Computed properties of Pb3Zn2CdS3Se3 (Cm)

Pb3Zn2CdS3Se3 was modelled from MgZnSSe (Cm; itself made from ZnS by substitution) by replacing 33.3% of the Zn by Cd in an ordered pattern, then replacing Mg by Pb.

Method
HSE06: hybrid DFT (VASP), gave the structure
r2SCAN: meta-GGA DFT (VASP), relaxed for itself
MACE-MPA-0: machine-learned potential, relaxed for itself

Computing times, on virtual CPUs of a shared Intel Xeon server
Method | k-points | One run
HSE06 (VASP) | 3×3×2 | 8.2 min on 16 CPUs
r2SCAN (VASP) | 6×6×3 | 5.3 min on 12 CPUs
mBJ (VASP) | 6×6×3 | 5.9 min on 2 CPUs
MACE-MPA-0 | n/a | under 1 s on 1 CPU
One run is the wall time to compute the 12-atom cell from scratch, at fixed geometry with those k-points, plus any analysis of its bands, orbitals and charges, which differs between methods. Semilocal runs correct the energies, forces and stresses of HSE06 (VASP) for a coarse k-mesh, and a single run's time leaves them out.

The cell's proportions changed by 25% as it relaxed. A machine-learned potential finds that this structure, once disturbed, distorts and gains at least 20 meV per atom. Spin-orbit coupling is left out of the properties listed below, though the crystal holds Pb. The formation energy's elemental references include the S8 molecule. The HSE06 k-mesh is coarse, which can put its gap about 0.1 eV off.

Structure
The crystal is monoclinic, Cm (No. 8), with a = 15.250 Å, b = 4.232 Å, c = 10.584 Å, β = 93.7°. Its sites are Pb 2a (0.0771, 0, 0.2262), 2a (0.7796, 0, 0.5981), 2a (0.3601, 0, 0.2899); S 2a (0.8788, 0, 0.8477), 2a (0.4860, 0, 0.1132), 2a (0.1909, 0, 0.4759); Cd 2a (0.7210, 0, 0.9230); Zn 2a (0.4479, 0, 0.8907), 2a (0.0745, 0, 0.6130); Se 2a (0.2181, 0, 0.0678), 2a (0.9368, 0, 0.4572), 2a (0.5793, 0, 0.7473).

Properties
Method | Band gap (eV) | Formation energy (eV/atom) | Volume per atom (Å³) | Harmonic-mean hole mass (m_e)
HSE06 | 1.73 | −0.581 | 28.40 | n/a
r2SCAN | 1.25 | −0.626 | 28.11 | 0.76
MACE-MPA-0 | n/a | −0.520 | 29.17 | n/a

In HSE06 the gap is indirect.

Stability
At 0 K, MACE-MPA-0 finds almost no stiffness against one strain.